Relaxed structures: Sr2CuWO6

In Sr2CuWO6, every Sr atom was replaced by Ca, Ba or Pb. Each began in the structure of Sr2CuWO6, and the atoms and the lattice relaxed within its symmetry.

Sr2CuWO6 (C2/m), spin-polarized, relaxed in r2SCAN (VASP):
{"group": "C2/m", "cell": {"a": 10.054, "b": 5.445, "c": 5.484, "beta": 122.98}, "sites": [["Cu", "2a", 0, 0, 0], ["O", "4i", 0.2236, 0.5, 0.6647], ["O", "8j", 0.0314, 0.2516, 0.7777], ["Sr", "4i", 0.2496, 0.5, 0.239], ["W", "2d", 0, 0.5, 0.5]]}

Pb2CuWO6 (C2/m), spin-polarized, relaxed in r2SCAN (VASP):
{"group": "C2/m", "cell": {"a": 10.313, "b": 5.438, "c": 5.456, "beta": 121.85}, "sites": [["Cu", "2a", 0, 0, 0], ["O", "4i", 0.2159, 0.5, 0.6483], ["O", "8j", 0.0345, 0.2511, 0.7813], ["Pb", "4i", 0.2493, 0.5, 0.2358], ["W", "2d", 0, 0.5, 0.5]]}

Ca2CuWO6 (C2/m), held on the lattice of Sr2CuWO6, spin-polarized, relaxed in r2SCAN (VASP):
{"group": "C2/m", "cell": {"a": 10.054, "b": 5.445, "c": 5.484, "beta": 122.98}, "sites": [["Ca", "4i", 0.2495, 0.5, 0.2223], ["Cu", "2a", 0, 0, 0], ["O", "4i", 0.2139, 0.5, 0.6066], ["O", "8j", 0.0577, 0.2509, 0.8011], ["W", "2d", 0, 0.5, 0.5]]}
